Relaxed structures: Ag2Cu3Al8

In Ag2Cu3Al8, one Ag atom in 4 was replaced by Zn, In or Pt. All runs used one cell of 26 atoms, in which the atoms and the lattice relaxed.

Ag2Cu3Al8 (Cmmm), relaxed in r2SCAN:
{"group": "Cmmm", "cell": {"a": 8.237, "b": 12.322, "c": 4.121}, "sites": [["Ag", "4i", 0, 0.2531, 0], ["Al", "4j", 0, 0.1252, 0.5], ["Al", "4j", 0, 0.3857, 0.5], ["Al", "8p", 0.245, 0.3807, 0], ["Cu", "2a", 0, 0, 0], ["Cu", "4h", 0.2473, 0, 0.5]]}

Ag2Cu3Al8 (Cmmm), relaxed in PBEsol:
{"group": "Cmmm", "cell": {"a": 8.213, "b": 12.345, "c": 4.105}, "sites": [["Ag", "4i", 0, 0.254, 0], ["Al", "4j", 0, 0.1266, 0.5], ["Al", "4j", 0, 0.3866, 0.5], ["Al", "8p", 0.2457, 0.3803, 0], ["Cu", "2a", 0, 0, 0], ["Cu", "4h", 0.2452, 0, 0.5]]}

Ag2Cu3Al8 (Cmmm), relaxed in r2SCAN+D3(BJ)-ATM:
{"group": "Cmmm", "cell": {"a": 8.21, "b": 12.256, "c": 4.108}, "sites": [["Ag", "4i", 0, 0.2529, 0], ["Al", "4j", 0, 0.1253, 0.5], ["Al", "4j", 0, 0.3855, 0.5], ["Al", "8p", 0.2448, 0.3806, 0], ["Cu", "2a", 0, 0, 0], ["Cu", "4h", 0.2474, 0, 0.5]]}

Ag2Cu3Al8 (Cmmm), relaxed in HSE06:
{"group": "Cmmm", "cell": {"a": 8.271, "b": 12.388, "c": 4.14}, "sites": [["Ag", "4i", 0, 0.2531, 0], ["Al", "4j", 0, 0.1266, 0.5], ["Al", "4j", 0, 0.3859, 0.5], ["Al", "8p", 0.2444, 0.3803, 0], ["Cu", "2a", 0, 0, 0], ["Cu", "4h", 0.2462, 0, 0.5]]}

Zn substituting for Ag in Ag2Cu3Al8 (Cmmm), 1 in 4, relaxed in r2SCAN:
26
Lattice="8.259 0 0 0 0 8.2705 4.1295 -6.0813 4.1353" pbc="T T T"
Al 8.259 -1.535 2.044
Al 4.13 -1.41 2.057
Cu 4.13 -6.03 4.135
Al 6.251 -4.619 4.135
Al 10.267 -4.619 4.135
Ag 8.259 -3.055 4.135
Ag 4.13 -3.029 4.135
Al 2.124 -1.468 4.135
Al 6.135 -1.468 4.135
Cu 8.259 -0.095 4.135
Cu 6.173 -6.079 6.204
Cu 10.345 -6.079 6.204
Al 8.259 -4.676 6.2
Al 4.13 -4.538 6.246
Al 8.259 -1.535 6.227
Al 4.13 -1.41 6.214
Al 6.2 -4.61 8.271
Al 10.318 -4.61 8.271
Ag 8.259 -3.097 8.271
Zn 4.13 -2.964 8.271
Al 2.106 -1.461 8.271
Al 6.153 -1.461 8.271
Cu 6.173 -6.079 10.337
Cu 10.345 -6.079 10.337
Al 8.259 -4.676 10.341
Al 4.13 -4.538 10.295

Zn substituting for Ag in Ag2Cu3Al8 (Cmmm), 1 in 4, relaxed in PBEsol:
26
Lattice="8.2187 0 0 0 0 8.2164 4.1094 -6.1332 4.1082" pbc="T T T"
Al 8.219 -1.561 2.01
Al 4.109 -1.405 2.039
Cu 4.109 -6.04 4.108
Al 6.22 -4.65 4.108
Al 10.217 -4.65 4.108
Ag 4.109 -3.05 4.108
Ag 8.219 -3.074 4.108
Al 2.12 -1.478 4.108
Al 6.098 -1.478 4.108
Cu 8.219 -0.137 4.108
Cu 6.122 -6.13 6.159
Cu 10.316 -6.13 6.159
Al 8.219 -4.736 6.157
Al 4.109 -4.561 6.218
Al 8.219 -1.561 6.207
Al 4.109 -1.405 6.178
Al 6.152 -4.654 8.216
Al 10.285 -4.654 8.216
Ag 8.219 -3.159 8.216
Zn 4.109 -2.971 8.216
Al 2.078 -1.477 8.216
Al 6.141 -1.477 8.216
Al 4.109 -4.561 10.214
Cu 6.122 -6.13 10.274
Cu 10.316 -6.13 10.274
Al 8.219 -4.736 10.276

Zn substituting for Ag in Ag2Cu3Al8 (Cmmm), 1 in 4, relaxed in r2SCAN+D3(BJ)-ATM:
26
Lattice="8.2342 0 0 0 0 8.2455 4.1171 -6.0403 4.1227" pbc="T T T"
Al 8.234 -1.525 2.044
Al 4.117 -1.407 2.052
Cu 4.117 -6 4.123
Al 6.234 -4.589 4.123
Al 10.234 -4.589 4.123
Ag 4.117 -3.014 4.123
Ag 8.234 -3.035 4.123
Al 2.118 -1.46 4.123
Al 6.117 -1.46 4.123
Cu 8.234 -0.079 4.123
Cu 6.156 -6.038 6.186
Cu 10.312 -6.038 6.186
Al 8.234 -4.64 6.183
Al 4.117 -4.506 6.224
Al 8.234 -1.525 6.202
Al 4.117 -1.407 6.194
Al 6.187 -4.574 8.245
Al 10.282 -4.574 8.245
Ag 8.234 -3.066 8.245
Zn 4.117 -2.95 8.245
Al 2.107 -1.454 8.245
Al 6.128 -1.454 8.245
Cu 6.156 -6.038 10.305
Cu 10.312 -6.038 10.305
Al 8.234 -4.64 10.308
Al 4.117 -4.506 10.267

Zn substituting for Ag in Ag2Cu3Al8 (Cmmm), 1 in 4, relaxed in HSE06:
26
Lattice="8.2908 0 0 0 0 8.3029 4.1454 -6.1332 4.1514" pbc="T T T"
Al 8.291 -1.572 2.049
Al 4.145 -1.41 2.071
Cu 4.145 -6.073 4.151
Al 6.279 -4.651 4.151
Al 10.303 -4.651 4.151
Ag 4.145 -3.055 4.151
Ag 8.291 -3.083 4.151
Al 2.135 -1.49 4.151
Al 6.156 -1.49 4.151
Cu 8.291 -0.111 4.151
Cu 6.182 -6.13 6.229
Cu 10.4 -6.13 6.229
Al 8.291 -4.72 6.223
Al 4.145 -1.41 6.232
Al 4.145 -4.558 6.271
Al 8.291 -1.572 6.254
Al 6.227 -4.649 8.303
Al 10.354 -4.649 8.303
Ag 8.291 -3.132 8.303
Zn 4.145 -2.98 8.303
Al 2.111 -1.473 8.303
Al 6.18 -1.473 8.303
Al 4.145 -4.558 10.334
Cu 6.182 -6.13 10.376
Cu 10.4 -6.13 10.376
Al 8.291 -4.72 10.383

In substituting for Ag in Ag2Cu3Al8 (Cmmm), 1 in 4, relaxed in r2SCAN:
26
Lattice="8.2317 0 0 0 0 8.2313 4.1159 -6.3638 4.1157" pbc="T T T"
Al 8.232 -1.608 1.992
Al 4.116 -1.335 2.151
Cu 4.116 -6.182 4.116
Al 6.237 -4.824 4.116
Al 10.227 -4.824 4.116
Ag 4.116 -3.187 4.116
Ag 8.232 -3.188 4.116
Al 2.112 -1.563 4.116
Al 6.12 -1.563 4.116
Cu 8.232 -0.212 4.116
Al 4.116 -1.335 6.08
Cu 6.14 -6.362 6.177
Cu 10.323 -6.362 6.177
Al 8.232 -4.894 6.161
Al 4.116 -4.85 6.214
Al 8.232 -1.608 6.239
Al 6.228 -4.96 8.231
Al 10.236 -4.96 8.231
Ag 8.232 -3.29 8.231
In 4.116 -3.051 8.231
Al 1.986 -1.416 8.231
Al 6.245 -1.416 8.231
Al 4.116 -4.85 10.248
Cu 6.14 -6.362 10.286
Cu 10.323 -6.362 10.286
Al 8.232 -4.894 10.302

In substituting for Ag in Ag2Cu3Al8 (Cmmm), 1 in 4, relaxed in PBEsol:
26
Lattice="8.2012 0 0 0 0 8.2005 4.1006 -6.3787 4.1003" pbc="T T T"
Al 8.201 -1.624 1.986
Al 4.101 -1.333 2.144
Cu 4.101 -6.194 4.1
Al 6.217 -4.835 4.1
Al 10.186 -4.835 4.1
Ag 4.101 -3.196 4.1
Ag 8.201 -3.193 4.1
Al 2.104 -1.57 4.1
Al 6.097 -1.57 4.1
Cu 8.201 -0.207 4.1
Al 8.201 -4.911 6.135
Al 4.101 -1.333 6.056
Cu 6.105 -6.378 6.154
Cu 10.297 -6.378 6.154
Al 4.101 -4.847 6.19
Al 8.201 -1.624 6.215
Al 6.208 -4.969 8.201
Al 10.195 -4.969 8.201
Ag 8.201 -3.3 8.201
In 4.101 -3.055 8.201
Al 1.979 -1.424 8.201
Al 6.222 -1.424 8.201
Cu 6.105 -6.378 10.247
Cu 10.297 -6.378 10.247
Al 4.101 -4.847 10.211
Al 8.201 -4.911 10.266

In substituting for Ag in Ag2Cu3Al8 (Cmmm), 1 in 4, relaxed in r2SCAN+D3(BJ)-ATM:
26
Lattice="8.2067 0 0 0 0 8.2 4.1034 -6.3232 4.1" pbc="T T T"
Al 8.207 -1.603 1.99
Al 4.103 -1.33 2.144
Cu 4.103 -6.159 4.1
Al 6.214 -4.79 4.1
Al 10.199 -4.79 4.1
Ag 4.103 -3.163 4.1
Ag 8.207 -3.17 4.1
Al 2.102 -1.556 4.1
Al 6.105 -1.556 4.1
Cu 8.207 -0.196 4.1
Al 8.207 -4.861 6.136
Al 4.103 -1.33 6.056
Cu 6.121 -6.321 6.153
Cu 10.293 -6.321 6.153
Al 4.103 -4.812 6.184
Al 8.207 -1.603 6.21
Al 6.212 -4.921 8.2
Al 10.202 -4.921 8.2
Ag 8.207 -3.266 8.2
In 4.103 -3.033 8.2
Al 1.984 -1.414 8.2
Al 6.222 -1.414 8.2
Cu 6.121 -6.321 10.247
Cu 10.293 -6.321 10.247
Al 4.103 -4.812 10.216
Al 8.207 -4.861 10.264

In substituting for Ag in Ag2Cu3Al8 (Cmmm), 1 in 4, relaxed in HSE06:
26
Lattice="8.2605 0 0 0 0 8.2627 4.1303 -6.42 4.1313" pbc="T T T"
Al 8.261 -1.649 1.993
Al 4.13 -1.335 2.168
Cu 4.13 -6.202 4.131
Al 6.269 -4.863 4.131
Al 10.252 -4.863 4.131
Ag 4.13 -3.224 4.131
Ag 8.261 -3.214 4.131
Al 2.126 -1.589 4.131
Al 6.135 -1.589 4.131
Cu 8.261 -0.24 4.131
Al 4.13 -1.335 6.095
Cu 6.143 -6.419 6.203
Cu 10.378 -6.419 6.203
Al 8.261 -4.945 6.184
Al 4.13 -4.868 6.251
Al 8.261 -1.649 6.27
Al 6.245 -4.998 8.263
Al 10.276 -4.998 8.263
Ag 8.261 -3.333 8.263
In 4.13 -3.051 8.263
Al 1.983 -1.432 8.263
Al 6.278 -1.432 8.263
Cu 6.143 -6.419 10.323
Cu 10.378 -6.419 10.323
Al 4.13 -4.868 10.274
Al 8.261 -4.945 10.342

Pt substituting for Ag in Ag2Cu3Al8 (Cmmm), 1 in 4, relaxed in r2SCAN:
26
Lattice="8.2787 0 0 0 0 8.2848 4.1393 -6.0496 4.1424" pbc="T T T"
Al 4.139 -1.445 2.026
Al 8.279 -1.502 2.056
Cu 4.139 -6.014 4.142
Al 6.27 -4.613 4.142
Al 10.287 -4.613 4.142
Ag 4.139 -3.022 4.142
Ag 8.279 -3.038 4.142
Al 2.145 -1.431 4.142
Al 6.134 -1.431 4.142
Cu 8.279 -0.061 4.142
Cu 6.195 -6.048 6.216
Cu 10.362 -6.048 6.216
Al 8.279 -4.668 6.228
Al 8.279 -1.502 6.229
Al 4.139 -4.504 6.26
Al 4.139 -1.445 6.259
Al 6.197 -4.544 8.285
Al 10.36 -4.544 8.285
Ag 8.279 -3.057 8.285
Pt 4.139 -2.991 8.285
Al 2.143 -1.476 8.285
Al 6.136 -1.476 8.285
Al 8.279 -4.668 10.342
Al 4.139 -4.504 10.31
Cu 6.195 -6.048 10.353
Cu 10.362 -6.048 10.353

Pt substituting for Ag in Ag2Cu3Al8 (Cmmm), 1 in 4, relaxed in PBEsol:
26
Lattice="8.2546 0 0 0 0 8.264 4.1273 -6.048 4.132" pbc="T T T"
Al 4.127 -1.44 2.023
Al 8.255 -1.514 2.052
Cu 4.127 -6.012 4.132
Al 6.253 -4.609 4.132
Al 10.256 -4.609 4.132
Ag 4.127 -3.021 4.132
Ag 8.255 -3.038 4.132
Al 2.139 -1.434 4.132
Al 6.115 -1.434 4.132
Cu 8.255 -0.061 4.132
Cu 6.168 -6.047 6.201
Cu 10.342 -6.047 6.201
Al 8.255 -4.67 6.213
Al 4.127 -4.494 6.242
Al 8.255 -1.514 6.212
Al 4.127 -1.44 6.241
Al 6.182 -4.541 8.264
Al 10.327 -4.541 8.264
Ag 8.255 -3.056 8.264
Pt 4.127 -2.989 8.264
Al 2.135 -1.476 8.264
Al 6.12 -1.476 8.264
Cu 6.168 -6.047 10.327
Cu 10.342 -6.047 10.327
Al 8.255 -4.67 10.315
Al 4.127 -4.494 10.286

Pt substituting for Ag in Ag2Cu3Al8 (Cmmm), 1 in 4, relaxed in r2SCAN+D3(BJ)-ATM:
26
Lattice="8.2468 0 0 0 0 8.2605 4.1234 -6.0217 4.1302" pbc="T T T"
Al 4.123 -1.44 2.021
Al 8.247 -1.498 2.055
Cu 4.123 -5.996 4.13
Al 6.246 -4.591 4.13
Al 10.248 -4.591 4.13
Ag 4.123 -3.008 4.13
Ag 8.247 -3.025 4.13
Al 2.136 -1.425 4.13
Al 6.111 -1.425 4.13
Cu 8.247 -0.051 4.13
Cu 6.172 -6.021 6.198
Cu 10.322 -6.021 6.198
Al 8.247 -4.643 6.21
Al 4.123 -4.482 6.237
Al 8.247 -1.498 6.206
Al 4.123 -1.44 6.239
Al 6.18 -4.524 8.26
Al 10.314 -4.524 8.26
Pt 4.123 -2.983 8.26
Ag 8.247 -3.035 8.26
Al 2.138 -1.469 8.26
Al 6.109 -1.469 8.26
Cu 6.172 -6.021 10.323
Cu 10.322 -6.021 10.323
Al 8.247 -4.643 10.311
Al 4.123 -4.482 10.284

Pt substituting for Ag in Ag2Cu3Al8 (Cmmm), 1 in 4, relaxed in HSE06:
26
Lattice="8.3133 0 0 0 0 8.3261 4.1567 -6.0659 4.1631" pbc="T T T"
Al 4.157 -1.453 2.033
Al 8.313 -1.525 2.069
Cu 4.157 -6.032 4.163
Al 6.302 -4.625 4.163
Al 10.324 -4.625 4.163
Ag 4.157 -3.035 4.163
Ag 8.313 -3.048 4.163
Al 2.161 -1.438 4.163
Al 6.152 -1.438 4.163
Cu 8.313 -0.066 4.163
Cu 6.213 -6.065 6.249
Cu 10.414 -6.065 6.249
Al 8.313 -4.684 6.264
Al 4.157 -4.494 6.296
Al 4.157 -1.453 6.293
Al 8.313 -1.525 6.257
Al 6.222 -4.541 8.326
Al 10.405 -4.541 8.326
Ag 8.313 -3.06 8.326
Pt 4.157 -2.996 8.326
Al 2.161 -1.486 8.326
Al 6.152 -1.486 8.326
Cu 6.213 -6.065 10.403
Cu 10.414 -6.065 10.403
Al 8.313 -4.684 10.388
Al 4.157 -4.494 10.356
